Relaxed structures: Pb2CdSnSe4

In Pb2CdSnSe4, every Cd atom was replaced by Zn or Hg. Each began in the structure of Pb2CdSnSe4, and the atoms and the lattice relaxed within its symmetry.

Pb2CdSnSe4 (P2/m), relaxed in optPBE-vdW (VASP):
{"group": "P2/m", "cell": {"a": 7.451, "b": 4.307, "c": 7.48, "beta": 109.5}, "sites": [["Cd", "1f", 0, 0.5, 0.5], ["Pb", "1a", 0, 0, 0], ["Pb", "1e", 0.5, 0.5, 0], ["Se", "2m", 0.2364, 0, 0.7316], ["Se", "2n", 0.2474, 0.5, 0.2623], ["Sn", "1g", 0.5, 0, 0.5]]}

Pb2CdSnSe4 (P2/m), relaxed in HSE06 (our DFT code):
{"group": "P2/m", "cell": {"a": 7.348, "b": 4.252, "c": 7.386, "beta": 109.52}, "sites": [["Cd", "1f", 0, 0.5, 0.5], ["Pb", "1a", 0, 0, 0], ["Pb", "1e", 0.5, 0.5, 0], ["Se", "2m", 0.2359, 0, 0.7308], ["Se", "2n", 0.2476, 0.5, 0.2629], ["Sn", "1g", 0.5, 0, 0.5]]}

Pb2CdSnSe4 (P2/m), relaxed in HISS (our DFT code):
{"group": "P2/m", "cell": {"a": 7.326, "b": 4.238, "c": 7.364, "beta": 109.5}, "sites": [["Cd", "1f", 0, 0.5, 0.5], ["Pb", "1a", 0, 0, 0], ["Pb", "1e", 0.5, 0.5, 0], ["Se", "2m", 0.2359, 0, 0.731], ["Se", "2n", 0.2475, 0.5, 0.2627], ["Sn", "1g", 0.5, 0, 0.5]]}

Pb2ZnSnSe4 (P2/m), unstable to distortion according to a learned potential, relaxed in PBEsol (our DFT code):
{"group": "P2/m", "cell": {"a": 7.149, "b": 4.122, "c": 7.247, "beta": 109.21}, "sites": [["Pb", "1a", 0, 0, 0], ["Pb", "1e", 0.5, 0.5, 0], ["Se", "2m", 0.2234, 0, 0.7176], ["Se", "2n", 0.2417, 0.5, 0.2702], ["Sn", "1g", 0.5, 0, 0.5], ["Zn", "1f", 0, 0.5, 0.5]]}

Pb2ZnSnSe4 (P2/m), unstable to distortion according to a learned potential, relaxed in optPBE-vdW (VASP):
{"group": "P2/m", "cell": {"a": 7.345, "b": 4.24, "c": 7.402, "beta": 109.26}, "sites": [["Pb", "1a", 0, 0, 0], ["Pb", "1e", 0.5, 0.5, 0], ["Se", "2m", 0.2258, 0, 0.7208], ["Se", "2n", 0.2411, 0.5, 0.269], ["Sn", "1g", 0.5, 0, 0.5], ["Zn", "1f", 0, 0.5, 0.5]]}

Pb2ZnSnSe4 (P2/m), unstable to distortion according to a learned potential, relaxed in HSE06 (our DFT code):
{"group": "P2/m", "cell": {"a": 7.237, "b": 4.183, "c": 7.305, "beta": 109.22}, "sites": [["Pb", "1a", 0, 0, 0], ["Pb", "1e", 0.5, 0.5, 0], ["Se", "2m", 0.2253, 0, 0.7201], ["Se", "2n", 0.241, 0.5, 0.2698], ["Sn", "1g", 0.5, 0, 0.5], ["Zn", "1f", 0, 0.5, 0.5]]}

Pb2ZnSnSe4 (P2/m), unstable to distortion according to a learned potential, relaxed in HISS (our DFT code):
{"group": "P2/m", "cell": {"a": 7.212, "b": 4.173, "c": 7.282, "beta": 109.19}, "sites": [["Pb", "1a", 0, 0, 0], ["Pb", "1e", 0.5, 0.5, 0], ["Se", "2m", 0.226, 0, 0.7208], ["Se", "2n", 0.2407, 0.5, 0.2699], ["Sn", "1g", 0.5, 0, 0.5], ["Zn", "1f", 0, 0.5, 0.5]]}

Pb2HgSnSe4 (P2/m), unstable to distortion according to a learned potential, relaxed in optPBE-vdW (VASP):
{"group": "P2/m", "cell": {"a": 7.487, "b": 4.325, "c": 7.497, "beta": 109.93}, "sites": [["Hg", "1f", 0, 0.5, 0.5], ["Pb", "1a", 0, 0, 0], ["Pb", "1e", 0.5, 0.5, 0], ["Se", "2m", 0.2422, 0, 0.7371], ["Se", "2n", 0.2526, 0.5, 0.258], ["Sn", "1g", 0.5, 0, 0.5]]}

Pb2HgSnSe4 (P2/m), unstable to distortion according to a learned potential, relaxed in HSE06 (our DFT code):
{"group": "P2/m", "cell": {"a": 7.382, "b": 4.251, "c": 7.406, "beta": 110.12}, "sites": [["Hg", "1f", 0, 0.5, 0.5], ["Pb", "1a", 0, 0, 0], ["Pb", "1e", 0.5, 0.5, 0], ["Se", "2m", 0.2369, 0, 0.7317], ["Se", "2n", 0.2529, 0.5, 0.2583], ["Sn", "1g", 0.5, 0, 0.5]]}

Pb2HgSnSe4 (P2/m), unstable to distortion according to a learned potential, relaxed in HISS (our DFT code):
{"group": "P2/m", "cell": {"a": 7.361, "b": 4.234, "c": 7.387, "beta": 110.14}, "sites": [["Hg", "1f", 0, 0.5, 0.5], ["Pb", "1a", 0, 0, 0], ["Pb", "1e", 0.5, 0.5, 0], ["Se", "2m", 0.2359, 0, 0.731], ["Se", "2n", 0.2529, 0.5, 0.2579], ["Sn", "1g", 0.5, 0, 0.5]]}

Pb2ZnSnSe4 (P2/m), held on the lattice of Pb2CdSnSe4, relaxed in r2SCAN (our DFT code):
{"group": "P2/m", "cell": {"a": 7.349, "b": 4.248, "c": 7.391, "beta": 109.45}, "sites": [["Pb", "1a", 0, 0, 0], ["Pb", "1e", 0.5, 0.5, 0], ["Se", "2m", 0.2252, 0, 0.7201], ["Se", "2n", 0.2404, 0.5, 0.2703], ["Sn", "1g", 0.5, 0, 0.5], ["Zn", "1f", 0, 0.5, 0.5]]}

Pb2ZnSnSe4 (P2/m), held on the lattice of Pb2CdSnSe4, relaxed in PBEsol (our DFT code):
{"group": "P2/m", "cell": {"a": 7.257, "b": 4.203, "c": 7.309, "beta": 109.49}, "sites": [["Pb", "1a", 0, 0, 0], ["Pb", "1e", 0.5, 0.5, 0], ["Se", "2m", 0.2241, 0, 0.7185], ["Se", "2n", 0.2411, 0.5, 0.2701], ["Sn", "1g", 0.5, 0, 0.5], ["Zn", "1f", 0, 0.5, 0.5]]}

Pb2ZnSnSe4 (P2/m), held on the lattice of Pb2CdSnSe4, relaxed in optPBE-vdW (VASP):
{"group": "P2/m", "cell": {"a": 7.449, "b": 4.306, "c": 7.477, "beta": 109.5}, "sites": [["Pb", "1a", 0, 0, 0], ["Pb", "1e", 0.5, 0.5, 0], ["Se", "2m", 0.2263, 0, 0.7217], ["Se", "2n", 0.2411, 0.5, 0.2685], ["Sn", "1g", 0.5, 0, 0.5], ["Zn", "1f", 0, 0.5, 0.5]]}

Pb2ZnSnSe4 (P2/m), held on the lattice of Pb2CdSnSe4, relaxed in HSE06 (our DFT code):
{"group": "P2/m", "cell": {"a": 7.349, "b": 4.248, "c": 7.384, "beta": 109.5}, "sites": [["Pb", "1a", 0, 0, 0], ["Pb", "1e", 0.5, 0.5, 0], ["Se", "2m", 0.2255, 0, 0.7205], ["Se", "2n", 0.2411, 0.5, 0.2692], ["Sn", "1g", 0.5, 0, 0.5], ["Zn", "1f", 0, 0.5, 0.5]]}

Pb2ZnSnSe4 (P2/m), held on the lattice of Pb2CdSnSe4, relaxed in HISS (our DFT code):
{"group": "P2/m", "cell": {"a": 7.327, "b": 4.236, "c": 7.363, "beta": 109.48}, "sites": [["Pb", "1a", 0, 0, 0], ["Pb", "1e", 0.5, 0.5, 0], ["Se", "2m", 0.226, 0, 0.7211], ["Se", "2n", 0.2409, 0.5, 0.2691], ["Sn", "1g", 0.5, 0, 0.5], ["Zn", "1f", 0, 0.5, 0.5]]}
